Trigonal LaYBiTe from first principles

The starting structure is a calculated one from the Alexandria database (agm005190478).

We optimised the atoms and lattice with plane-wave r2SCAN in our DFT code, keeping the symmetry. We then ran the hybrid HSE06 (our DFT code) on the result. For comparison we relaxed it with PBEsol (our DFT code) and the machine-learned potential PET-MAD-S 1.6.

Computing times, on virtual CPUs of a shared AMD EPYC server
Method | k-points | One run
r2SCAN (our DFT code) | 10×10×10 | 87 s on 1 CPU
r2SCAN (VASP) | 10×10×10 | not given
PBEsol (our DFT code) | 10×10×10 | 64 s on 1 CPU
OFR2 (VASP) | 10×10×10 | not given
SCAN+rVV10 (VASP) | 10×10×10 | not given
r2SCAN+SOC (our DFT code) | 10×10×10 | 85 s on 2 CPUs
HSE06 (our DFT code) | 10×10×10 | 70 s on 12 CPUs
PET-MAD-S 1.6 | n/a | under 1 s on 1 CPU
One run is the wall time to compute the 4-atom cell from scratch, at fixed geometry with those k-points, plus any analysis of its bands, orbitals and charges, which differs between methods.

The Fermi velocity is from interpolated bands, which at times puts it 10 to 20% too low. HSE06 tends to make a metal's bands too wide and its moments too large, so a GGA is often nearer to measurement. The density of states is a broadened average over interpolated bands, and can be 20% or more from the value at the Fermi level itself.

data_LaYBiTe
_symmetry_space_group_name_H-M 'R3m'
_symmetry_Int_Tables_number 160
_cell_length_a 4.538
_cell_length_b 4.538
_cell_length_c 22.184
_cell_angle_alpha 90
_cell_angle_beta 90
_cell_angle_gamma 120
loop_
_atom_site_label
_atom_site_fract_x
_atom_site_fract_y
_atom_site_fract_z
Y1 0 0 0.5012
Te1 0 0 0.7555
La1 0 0 0.9993
Bi1 0 0 0.2455

Formation energy (eV/atom): r2SCAN gives −1.481, PBEsol gives −1.273, PET-MAD-S 1.6 gives −1.492
Volume per atom (Å³): r2SCAN gives 32.98, PBEsol gives 31.53, PET-MAD-S 1.6 gives 32.94
Bulk modulus (GPa): PET-MAD-S 1.6 gives 49
Density of states at E_F (states/eV per atom): r2SCAN gives 0.44, HSE06 gives 0.37, PBEsol gives 0.45
Highest phonon at Γ (cm⁻¹): PBEsol gives 156, PET-MAD-S 1.6 gives 141
Mean Fermi velocity (10⁵ m/s): r2SCAN gives 6.1, HSE06 gives 7.3, PBEsol gives 5.9

It has no band gap in r2SCAN, and the states at the Fermi level are mainly La d and Y d. It has none in HSE06 either.

At 0 K, PBEsol finds no imaginary vibration at the zone centre.